Relaxed structures: AlN

Films of AlN with (001) faces were cut to different thicknesses. Each has the bulk's composition, and bare surfaces. The in-plane lattice was held at the bulk's, and all atoms relaxed.

The (001) surface of AlN (Fm-3m), 6.1 Å film, relaxed in r2SCAN (VASP):
6
Lattice="2.8524 0 0 0 2.8524 0 0 0 17.0449" pbc="T T F"
Al 0 0 6.533
N 1.426 1.426 6.463
N 0 0 8.522
Al 1.426 1.426 8.522
Al 0 0 10.512
N 1.426 1.426 10.582

The (001) surface of AlN (Fm-3m), 6.1 Å film, relaxed in r2SCAN+rVV10 (VASP):
6
Lattice="2.85 0 0 0 2.85 0 0 0 17.0449" pbc="T T F"
Al 0 0 6.534
N 1.425 1.425 6.466
N 0 0 8.522
Al 1.425 1.425 8.522
Al 0 0 10.511
N 1.425 1.425 10.579

The (001) surface of AlN (Fm-3m), 10.1 Å film, relaxed in r2SCAN (VASP):
10
Lattice="2.8524 0 0 0 2.8524 0 0 0 21.0897" pbc="T T F"
Al 0 0 6.541
N 1.426 1.426 6.47
N 0 0 8.532
Al 1.426 1.426 8.521
Al 0 0 10.545
N 1.426 1.426 10.545
N 0 0 12.558
Al 1.426 1.426 12.568
Al 0 0 14.548
N 1.426 1.426 14.62

The (001) surface of AlN (Fm-3m), 10.1 Å film, relaxed in r2SCAN+rVV10 (VASP):
10
Lattice="2.85 0 0 0 2.85 0 0 0 21.0897" pbc="T T F"
Al 0 0 6.543
N 1.425 1.425 6.472
N 0 0 8.534
Al 1.425 1.425 8.523
Al 0 0 10.545
N 1.425 1.425 10.545
N 0 0 12.556
Al 1.425 1.425 12.567
Al 0 0 14.547
N 1.425 1.425 14.617

The (001) surface of AlN (Fm-3m), 14.2 Å film, relaxed in r2SCAN (VASP):
14
Lattice="2.8524 0 0 0 2.8524 0 0 0 25.1346" pbc="T T F"
Al 0 0 6.541
N 1.426 1.426 6.469
N 0 0 8.533
Al 1.426 1.426 8.521
Al 0 0 10.548
N 1.426 1.426 10.546
N 0 0 12.567
Al 1.426 1.426 12.567
Al 0 0 14.586
N 1.426 1.426 14.588
N 0 0 16.602
Al 1.426 1.426 16.613
Al 0 0 18.593
N 1.426 1.426 18.665

The (001) surface of AlN (Fm-3m), 14.2 Å film, relaxed in PBEsol (Quantum ESPRESSO):
14
Lattice="2.8592 0 0 0 2.8592 0 0 0 25.1346" pbc="T T F"
Al 0 0 6.531
N 1.43 1.43 6.458
N 0 0 8.529
Al 1.43 1.43 8.516
Al 0 0 10.546
N 1.43 1.43 10.544
N 0 0 12.567
Al 1.43 1.43 12.567
Al 0 0 14.588
N 1.43 1.43 14.59
N 0 0 16.606
Al 1.43 1.43 16.618
Al 0 0 18.603
N 1.43 1.43 18.676

The (001) surface of AlN (Fm-3m), 14.2 Å film, relaxed in r2SCAN+rVV10 (VASP):
14
Lattice="2.85 0 0 0 2.85 0 0 0 25.1346" pbc="T T F"
N 1.425 1.425 6.48
Al 0 0 6.551
N 0 0 8.542
Al 1.425 1.425 8.531
Al 0 0 10.554
N 1.425 1.425 10.552
N 0 0 12.567
Al 1.425 1.425 12.567
Al 0 0 14.58
N 1.425 1.425 14.582
N 0 0 16.592
Al 1.425 1.425 16.604
Al 0 0 18.584
N 1.425 1.425 18.654

The (001) surface of AlN (Fm-3m), 18.2 Å film, relaxed in r2SCAN (VASP):
18
Lattice="2.8524 0 0 0 2.8524 0 0 0 29.1794" pbc="T T F"
Al 0 0 6.545
N 1.426 1.426 6.473
N 0 0 8.536
Al 1.426 1.426 8.525
N 1.426 1.426 10.549
Al 0 0 10.551
N 0 0 12.57
Al 1.426 1.426 12.569
Al 0 0 14.59
N 1.426 1.426 14.59
N 0 0 16.61
Al 1.426 1.426 16.611
Al 0 0 18.629
N 1.426 1.426 18.63
N 0 0 20.643
Al 1.426 1.426 20.654
Al 0 0 22.635
N 1.426 1.426 22.706

The (001) surface of AlN (Fm-3m), 18.2 Å film, relaxed in PBEsol (Quantum ESPRESSO):
18
Lattice="2.8592 0 0 0 2.8592 0 0 0 29.1794" pbc="T T F"
Al 0 0 6.531
N 1.43 1.43 6.458
N 0 0 8.529
Al 1.43 1.43 8.517
Al 0 0 10.547
N 1.43 1.43 10.545
N 0 0 12.568
Al 1.43 1.43 12.568
Al 0 0 14.59
N 1.43 1.43 14.59
N 0 0 16.611
Al 1.43 1.43 16.612
Al 0 0 18.632
N 1.43 1.43 18.635
N 0 0 20.651
Al 1.43 1.43 20.663
Al 0 0 22.648
N 1.43 1.43 22.721

The (001) surface of AlN (Fm-3m), 18.2 Å film, relaxed in r2SCAN+rVV10 (VASP):
18
Lattice="2.85 0 0 0 2.85 0 0 0 29.1794" pbc="T T F"
Al 0 0 6.55
N 1.425 1.425 6.479
N 0 0 8.541
Al 1.425 1.425 8.529
Al 0 0 10.553
N 1.425 1.425 10.551
N 0 0 12.571
Al 1.425 1.425 12.57
Al 0 0 14.59
N 1.425 1.425 14.59
N 0 0 16.609
Al 1.425 1.425 16.609
Al 0 0 18.627
N 1.425 1.425 18.628
N 0 0 20.639
Al 1.425 1.425 20.651
Al 0 0 22.63
N 1.425 1.425 22.701
